Relaxed structures: Ti2VMoN2

In Ti2VMoN2, every V atom was replaced by Nb or Ru. Each began in the structure of Ti2VMoN2, and the atoms and the lattice relaxed within its symmetry.

Ti2VMoN2 (Imm2), relaxed in r2SCAN+D3(BJ)+SOC:
{"group": "Imm2", "cell": {"a": 4.009, "b": 4.23, "c": 8.276}, "sites": [["Mo", "2b", 0, 0.5, 0.5016], ["N", "2a", 0, 0, 0.5023], ["N", "2b", 0, 0.5, 0.7515], ["Ti", "2a", 0, 0, 0.2597], ["Ti", "2a", 0, 0, 0.7498], ["V", "2b", 0, 0.5, 0.9851]]}

Ti2VMoN2 (Imm2), relaxed in HSE06:
{"group": "Imm2", "cell": {"a": 3.997, "b": 4.23, "c": 8.283}, "sites": [["Mo", "2b", 0, 0.5, 0.5037], ["N", "2a", 0, 0, 0.501], ["N", "2b", 0, 0.5, 0.753], ["Ti", "2a", 0, 0, 0.2622], ["Ti", "2a", 0, 0, 0.7472], ["V", "2b", 0, 0.5, 0.9829]]}

Ti2VMoN2 (Imm2), relaxed in HISS:
{"group": "Imm2", "cell": {"a": 3.977, "b": 4.243, "c": 8.195}, "sites": [["Mo", "2b", 0, 0.5, 0.4994], ["N", "2a", 0, 0, 0.501], ["N", "2b", 0, 0.5, 0.7538], ["Ti", "2a", 0, 0, 0.2613], ["Ti", "2a", 0, 0, 0.7495], ["V", "2b", 0, 0.5, 0.9849]]}

Ti2NbMoN2 (Imm2), relaxed in r2SCAN:
{"group": "Imm2", "cell": {"a": 4.2, "b": 4.257, "c": 8.557}, "sites": [["Mo", "2b", 0, 0.5, 0.9877], ["N", "2a", 0, 0, 0.5021], ["N", "2b", 0, 0.5, 0.7494], ["Nb", "2b", 0, 0.5, 0.51], ["Ti", "2a", 0, 0, 0.2605], ["Ti", "2a", 0, 0, 0.7403]]}

Ti2NbMoN2 (Imm2), relaxed in PBEsol:
{"group": "Imm2", "cell": {"a": 4.156, "b": 4.237, "c": 8.527}, "sites": [["Mo", "2b", 0, 0.5, 0.9863], ["N", "2a", 0, 0, 0.5022], ["N", "2b", 0, 0.5, 0.7492], ["Nb", "2b", 0, 0.5, 0.5101], ["Ti", "2a", 0, 0, 0.2616], ["Ti", "2a", 0, 0, 0.7406]]}

Ti2NbMoN2 (Imm2), relaxed in r2SCAN+D3(BJ)+SOC:
{"group": "Imm2", "cell": {"a": 4.206, "b": 4.256, "c": 8.332}, "sites": [["Mo", "2b", 0, 0.5, 0.4997], ["N", "2a", 0, 0, 0.5022], ["N", "2b", 0, 0.5, 0.7459], ["Nb", "2b", 0, 0.5, 0.9932], ["Ti", "2a", 0, 0, 0.2578], ["Ti", "2a", 0, 0, 0.7511]]}

Ti2NbMoN2 (Imm2), relaxed in HSE06:
{"group": "Imm2", "cell": {"a": 4.185, "b": 4.257, "c": 8.373}, "sites": [["Mo", "2b", 0, 0.5, 0.5021], ["N", "2a", 0, 0, 0.5013], ["N", "2b", 0, 0.5, 0.7461], ["Nb", "2b", 0, 0.5, 0.9908], ["Ti", "2a", 0, 0, 0.2616], ["Ti", "2a", 0, 0, 0.748]]}

Ti2NbMoN2 (Imm2), relaxed in HISS:
{"group": "Imm2", "cell": {"a": 4.156, "b": 4.278, "c": 8.286}, "sites": [["Mo", "2b", 0, 0.5, 0.4965], ["N", "2a", 0, 0, 0.5027], ["N", "2b", 0, 0.5, 0.745], ["Nb", "2b", 0, 0.5, 0.9926], ["Ti", "2a", 0, 0, 0.261], ["Ti", "2a", 0, 0, 0.7523]]}

Ti2RuMoN2 (Imm2), relaxed in PBEsol:
{"group": "Imm2", "cell": {"a": 4.148, "b": 4.183, "c": 7.869}, "sites": [["Mo", "2b", 0, 0.5, 0.0109], ["N", "2a", 0, 0, 0.5065], ["N", "2b", 0, 0.5, 0.7431], ["Ru", "2b", 0, 0.5, 0.4748], ["Ti", "2a", 0, 0, 0.2481], ["Ti", "2a", 0, 0, 0.7666]]}

Ti2RuMoN2 (Imm2), relaxed in r2SCAN+D3(BJ)+SOC:
{"group": "Imm2", "cell": {"a": 4.172, "b": 4.214, "c": 7.804}, "sites": [["Mo", "2b", 0, 0.5, 0.0157], ["N", "2a", 0, 0, 0.5057], ["N", "2b", 0, 0.5, 0.7436], ["Ru", "2b", 0, 0.5, 0.4718], ["Ti", "2a", 0, 0, 0.2451], ["Ti", "2a", 0, 0, 0.768]]}

Ti2RuMoN2 (Imm2), relaxed in HSE06:
{"group": "Imm2", "cell": {"a": 4.165, "b": 4.22, "c": 7.766}, "sites": [["Mo", "2b", 0, 0.5, 0.0172], ["N", "2a", 0, 0, 0.5056], ["N", "2b", 0, 0.5, 0.7432], ["Ru", "2b", 0, 0.5, 0.4706], ["Ti", "2a", 0, 0, 0.2456], ["Ti", "2a", 0, 0, 0.7677]]}

Ti2RuMoN2 (Imm2), relaxed in HISS:
{"group": "Imm2", "cell": {"a": 4.16, "b": 4.216, "c": 7.713}, "sites": [["Mo", "2b", 0, 0.5, 0.0201], ["N", "2a", 0, 0, 0.5049], ["N", "2b", 0, 0.5, 0.7434], ["Ru", "2b", 0, 0.5, 0.4695], ["Ti", "2a", 0, 0, 0.2447], ["Ti", "2a", 0, 0, 0.7675]]}

Ti2NbMoN2 (Imm2), held on the lattice of Ti2VMoN2, relaxed in r2SCAN:
{"group": "Imm2", "cell": {"a": 4.026, "b": 4.244, "c": 8.345}, "sites": [["Mo", "2b", 0, 0.5, 0.4957], ["N", "2a", 0, 0, 0.5055], ["N", "2b", 0, 0.5, 0.7432], ["Nb", "2b", 0, 0.5, 0.9928], ["Ti", "2a", 0, 0, 0.2582], ["Ti", "2a", 0, 0, 0.7545]]}

Ti2NbMoN2 (Imm2), held on the lattice of Ti2VMoN2, relaxed in PBEsol:
{"group": "Imm2", "cell": {"a": 4.017, "b": 4.189, "c": 8.331}, "sites": [["Mo", "2b", 0, 0.5, 0.5007], ["N", "2a", 0, 0, 0.5029], ["N", "2b", 0, 0.5, 0.7452], ["Nb", "2b", 0, 0.5, 0.9924], ["Ti", "2a", 0, 0, 0.2584], ["Ti", "2a", 0, 0, 0.7504]]}

Ti2NbMoN2 (Imm2), held on the lattice of Ti2VMoN2, relaxed in r2SCAN+D3(BJ)+SOC:
{"group": "Imm2", "cell": {"a": 4.008, "b": 4.23, "c": 8.276}, "sites": [["Mo", "2b", 0, 0.5, 0.4943], ["N", "2a", 0, 0, 0.5058], ["N", "2b", 0, 0.5, 0.743], ["Nb", "2b", 0, 0.5, 0.9941], ["Ti", "2a", 0, 0, 0.2569], ["Ti", "2a", 0, 0, 0.7559]]}

Ti2NbMoN2 (Imm2), held on the lattice of Ti2VMoN2, relaxed in HSE06:
{"group": "Imm2", "cell": {"a": 3.996, "b": 4.231, "c": 8.283}, "sites": [["Mo", "2b", 0, 0.5, 0.4945], ["N", "2a", 0, 0, 0.5053], ["N", "2b", 0, 0.5, 0.7429], ["Nb", "2b", 0, 0.5, 0.9934], ["Ti", "2a", 0, 0, 0.2591], ["Ti", "2a", 0, 0, 0.7548]]}

Ti2NbMoN2 (Imm2), held on the lattice of Ti2VMoN2, relaxed in HISS:
{"group": "Imm2", "cell": {"a": 3.977, "b": 4.244, "c": 8.194}, "sites": [["Mo", "2b", 0, 0.5, 0.4912], ["N", "2a", 0, 0, 0.506], ["N", "2b", 0, 0.5, 0.7424], ["Nb", "2b", 0, 0.5, 0.995], ["Ti", "2a", 0, 0, 0.2581], ["Ti", "2a", 0, 0, 0.7573]]}
